Relaxed structures: Ga5Al2P3Sb4

Biaxial strain was applied to Ga5Al2P3Sb4 in the (0001) plane. Positive strain is tensile. Indices refer to the conventional cell of the ordered crystal (R3m). The atoms and the rest of the lattice relaxed, so that the only stress is the imposed one.

Ga5Al2P3Sb4 (R3m), relaxed in HSE12s+SOC:
{"group": "R3m", "cell": {"a": 4.14, "c": 71.076}, "sites": [["Al", "3a", 0, 0, 0.8618], ["Al", "3a", 0, 0, 0.9989], ["Ga", "3a", 0, 0, 0.1439], ["Ga", "3a", 0, 0, 0.2894], ["Ga", "3a", 0, 0, 0.4264], ["Ga", "3a", 0, 0, 0.5716], ["Ga", "3a", 0, 0, 0.7087], ["P", "3a", 0, 0, 0.0322], ["P", "3a", 0, 0, 0.3227], ["P", "3a", 0, 0, 0.895], ["Sb", "3a", 0, 0, 0.181], ["Sb", "3a", 0, 0, 0.4635], ["Sb", "3a", 0, 0, 0.6088], ["Sb", "3a", 0, 0, 0.746]]}

Ga5Al2P3Sb4 (R3m), -3% biaxial strain in the (0001) plane, relaxed in r2SCAN:
{"group": "R3m", "cell": {"a": 4.018, "c": 72.074}, "sites": [["Al", "3a", 0, 0, 0.8622], ["Al", "3a", 0, 0, 0.9991], ["Ga", "3a", 0, 0, 0.1443], ["Ga", "3a", 0, 0, 0.2898], ["Ga", "3a", 0, 0, 0.4267], ["Ga", "3a", 0, 0, 0.5719], ["Ga", "3a", 0, 0, 0.7088], ["P", "3a", 0, 0, 0.032], ["P", "3a", 0, 0, 0.3225], ["P", "3a", 0, 0, 0.8951], ["Sb", "3a", 0, 0, 0.1805], ["Sb", "3a", 0, 0, 0.4631], ["Sb", "3a", 0, 0, 0.6085], ["Sb", "3a", 0, 0, 0.7455]]}

Ga5Al2P3Sb4 (R3m), -3% biaxial strain in the (0001) plane, relaxed in PBEsol:
{"group": "R3m", "cell": {"a": 4.004, "c": 71.963}, "sites": [["Al", "3a", 0, 0, 0.0009], ["Al", "3a", 0, 0, 0.1375], ["Ga", "3a", 0, 0, 0.2914], ["Ga", "3a", 0, 0, 0.4281], ["Ga", "3a", 0, 0, 0.5734], ["Ga", "3a", 0, 0, 0.7102], ["Ga", "3a", 0, 0, 0.8556], ["P", "3a", 0, 0, 0.1047], ["P", "3a", 0, 0, 0.6775], ["P", "3a", 0, 0, 0.9679], ["Sb", "3a", 0, 0, 0.2547], ["Sb", "3a", 0, 0, 0.3915], ["Sb", "3a", 0, 0, 0.5371], ["Sb", "3a", 0, 0, 0.8195]]}

Ga5Al2P3Sb4 (R3m), -3% biaxial strain in the (0001) plane, relaxed in HSE12s+SOC:
{"group": "R3m", "cell": {"a": 4.016, "c": 72.094}, "sites": [["Al", "3a", 0, 0, 0.8622], ["Al", "3a", 0, 0, 0.9991], ["Ga", "3a", 0, 0, 0.1443], ["Ga", "3a", 0, 0, 0.2898], ["Ga", "3a", 0, 0, 0.4267], ["Ga", "3a", 0, 0, 0.5718], ["Ga", "3a", 0, 0, 0.7089], ["P", "3a", 0, 0, 0.032], ["P", "3a", 0, 0, 0.3225], ["P", "3a", 0, 0, 0.895], ["Sb", "3a", 0, 0, 0.1806], ["Sb", "3a", 0, 0, 0.4631], ["Sb", "3a", 0, 0, 0.6085], ["Sb", "3a", 0, 0, 0.7456]]}

Ga5Al2P3Sb4 (R3m), -1.5% biaxial strain in the (0001) plane, relaxed in r2SCAN:
{"group": "R3m", "cell": {"a": 4.08, "c": 71.559}, "sites": [["Al", "3a", 0, 0, 0.862], ["Al", "3a", 0, 0, 0.999], ["Ga", "3a", 0, 0, 0.1441], ["Ga", "3a", 0, 0, 0.2896], ["Ga", "3a", 0, 0, 0.4265], ["Ga", "3a", 0, 0, 0.5718], ["Ga", "3a", 0, 0, 0.7087], ["P", "3a", 0, 0, 0.0321], ["P", "3a", 0, 0, 0.3226], ["P", "3a", 0, 0, 0.8951], ["Sb", "3a", 0, 0, 0.1807], ["Sb", "3a", 0, 0, 0.4633], ["Sb", "3a", 0, 0, 0.6087], ["Sb", "3a", 0, 0, 0.7458]]}

Ga5Al2P3Sb4 (R3m), -1.5% biaxial strain in the (0001) plane, relaxed in PBEsol:
{"group": "R3m", "cell": {"a": 4.066, "c": 71.399}, "sites": [["Al", "3a", 0, 0, 0.0011], ["Al", "3a", 0, 0, 0.1377], ["Ga", "3a", 0, 0, 0.2915], ["Ga", "3a", 0, 0, 0.4282], ["Ga", "3a", 0, 0, 0.5736], ["Ga", "3a", 0, 0, 0.7104], ["Ga", "3a", 0, 0, 0.8558], ["P", "3a", 0, 0, 0.1046], ["P", "3a", 0, 0, 0.6773], ["P", "3a", 0, 0, 0.9678], ["Sb", "3a", 0, 0, 0.2545], ["Sb", "3a", 0, 0, 0.3913], ["Sb", "3a", 0, 0, 0.5369], ["Sb", "3a", 0, 0, 0.8193]]}

Ga5Al2P3Sb4 (R3m), -1.5% biaxial strain in the (0001) plane, relaxed in HSE12s+SOC:
{"group": "R3m", "cell": {"a": 4.078, "c": 71.573}, "sites": [["Al", "3a", 0, 0, 0.001], ["Al", "3a", 0, 0, 0.138], ["Ga", "3a", 0, 0, 0.2912], ["Ga", "3a", 0, 0, 0.4283], ["Ga", "3a", 0, 0, 0.5734], ["Ga", "3a", 0, 0, 0.7104], ["Ga", "3a", 0, 0, 0.8559], ["P", "3a", 0, 0, 0.105], ["P", "3a", 0, 0, 0.6774], ["P", "3a", 0, 0, 0.9679], ["Sb", "3a", 0, 0, 0.2542], ["Sb", "3a", 0, 0, 0.3913], ["Sb", "3a", 0, 0, 0.5367], ["Sb", "3a", 0, 0, 0.8192]]}

Ga5Al2P3Sb4 (R3m), +1.5% biaxial strain in the (0001) plane, relaxed in r2SCAN:
{"group": "R3m", "cell": {"a": 4.204, "c": 70.596}, "sites": [["Al", "3a", 0, 0, 0.8616], ["Al", "3a", 0, 0, 0.9988], ["Ga", "3a", 0, 0, 0.1437], ["Ga", "3a", 0, 0, 0.2892], ["Ga", "3a", 0, 0, 0.4262], ["Ga", "3a", 0, 0, 0.5715], ["Ga", "3a", 0, 0, 0.7086], ["P", "3a", 0, 0, 0.0324], ["P", "3a", 0, 0, 0.3228], ["P", "3a", 0, 0, 0.8951], ["Sb", "3a", 0, 0, 0.1811], ["Sb", "3a", 0, 0, 0.4636], ["Sb", "3a", 0, 0, 0.609], ["Sb", "3a", 0, 0, 0.7462]]}

Ga5Al2P3Sb4 (R3m), +1.5% biaxial strain in the (0001) plane, relaxed in PBEsol:
{"group": "R3m", "cell": {"a": 4.19, "c": 70.348}, "sites": [["Al", "3a", 0, 0, 0.8618], ["Al", "3a", 0, 0, 0.9987], ["Ga", "3a", 0, 0, 0.1438], ["Ga", "3a", 0, 0, 0.2892], ["Ga", "3a", 0, 0, 0.4261], ["Ga", "3a", 0, 0, 0.5715], ["Ga", "3a", 0, 0, 0.7083], ["P", "3a", 0, 0, 0.0324], ["P", "3a", 0, 0, 0.3229], ["P", "3a", 0, 0, 0.8954], ["Sb", "3a", 0, 0, 0.1811], ["Sb", "3a", 0, 0, 0.4635], ["Sb", "3a", 0, 0, 0.609], ["Sb", "3a", 0, 0, 0.746]]}

Ga5Al2P3Sb4 (R3m), +1.5% biaxial strain in the (0001) plane, relaxed in HSE12s+SOC:
{"group": "R3m", "cell": {"a": 4.202, "c": 70.604}, "sites": [["Al", "3a", 0, 0, 0.8615], ["Al", "3a", 0, 0, 0.9988], ["Ga", "3a", 0, 0, 0.1438], ["Ga", "3a", 0, 0, 0.2892], ["Ga", "3a", 0, 0, 0.4263], ["Ga", "3a", 0, 0, 0.5715], ["Ga", "3a", 0, 0, 0.7087], ["P", "3a", 0, 0, 0.0323], ["P", "3a", 0, 0, 0.3228], ["P", "3a", 0, 0, 0.8951], ["Sb", "3a", 0, 0, 0.1811], ["Sb", "3a", 0, 0, 0.4637], ["Sb", "3a", 0, 0, 0.609], ["Sb", "3a", 0, 0, 0.7463]]}

Ga5Al2P3Sb4 (R3m), +3% biaxial strain in the (0001) plane, relaxed in HSE12s+SOC:
{"group": "R3m", "cell": {"a": 4.264, "c": 70.163}, "sites": [["Al", "3a", 0, 0, 0.8614], ["Al", "3a", 0, 0, 0.9987], ["Ga", "3a", 0, 0, 0.1436], ["Ga", "3a", 0, 0, 0.289], ["Ga", "3a", 0, 0, 0.4261], ["Ga", "3a", 0, 0, 0.5714], ["Ga", "3a", 0, 0, 0.7086], ["P", "3a", 0, 0, 0.0324], ["P", "3a", 0, 0, 0.3229], ["P", "3a", 0, 0, 0.8951], ["Sb", "3a", 0, 0, 0.1813], ["Sb", "3a", 0, 0, 0.4639], ["Sb", "3a", 0, 0, 0.6091], ["Sb", "3a", 0, 0, 0.7465]]}

Ga5Al2P3Sb4 (R3m), +3% biaxial strain in the (0001) plane, other dimensions held, relaxed in HSE12s+SOC:
{"group": "R3m", "cell": {"a": 4.264, "c": 71.077}, "sites": [["Al", "3a", 0, 0, 0.8614], ["Al", "3a", 0, 0, 0.9988], ["Ga", "3a", 0, 0, 0.1437], ["Ga", "3a", 0, 0, 0.2891], ["Ga", "3a", 0, 0, 0.4263], ["Ga", "3a", 0, 0, 0.5715], ["Ga", "3a", 0, 0, 0.7088], ["P", "3a", 0, 0, 0.0323], ["P", "3a", 0, 0, 0.3227], ["P", "3a", 0, 0, 0.8949], ["Sb", "3a", 0, 0, 0.1812], ["Sb", "3a", 0, 0, 0.4638], ["Sb", "3a", 0, 0, 0.6091], ["Sb", "3a", 0, 0, 0.7464]]}
